Computed properties of Sc2AlB3N6 (P3m1)

Sc2AlB3N6 was modelled from Ga2AlB3N6 (P3m1; itself made from BN by substitution) by replacing Ga by Sc.

Structure relaxed by PBE+D3(BJ) in the program VASP.

Computing times, on virtual CPUs of a shared server
Method | k-points | One run
PBE+D3(BJ) (VASP) | 12×12×2 | 4 min on 1 CPU
One run is the wall time to compute the 12-atom cell from scratch, at fixed geometry with those k-points, plus any analysis of its bands, orbitals and charges, which differs between methods.

An atom moved by 0.8 Å as the cell relaxed, so its bonds may not be those that it was built with. A machine-learned potential finds that this structure, once disturbed, distorts and gains at least 347 meV per atom. The density of states is a broadened average over interpolated bands, and can be 20% or more from the value at the Fermi level itself. The orbitals' densities at the program's own Fermi level add up to more than the PBE+D3(BJ) density of states. Two such values in three are over 10% too low, and some by half.

Property | PBE+D3(BJ)
Formation energy (eV/atom) | −0.374
Volume per atom (Å³) | 9.45
Density of states within 0.4 eV of E_F (states/eV per atom) | 0.42

It has no band gap in PBE+D3(BJ), and the states at the Fermi level are mainly N p and Sc d.

The crystal is trigonal (P3m1). Its primitive cell in POSCAR format:
Sc2AlB3N6
1.0
2.7729 0 0
-1.3865 2.4014 0
0 0 17.0221
B N Al Sc
3 6 1 2
Direct
0 0 0.0588
0 0 0.583
0 0 0.9556
0.6667 0.3333 0.09
0.3333 0.6667 0.2728
0.6667 0.3333 0.4149
0.3333 0.6667 0.5828
0.6667 0.3333 0.7448
0.3333 0.6667 0.9278
0 0 0.3592
0 0 0.1995
0 0 0.8108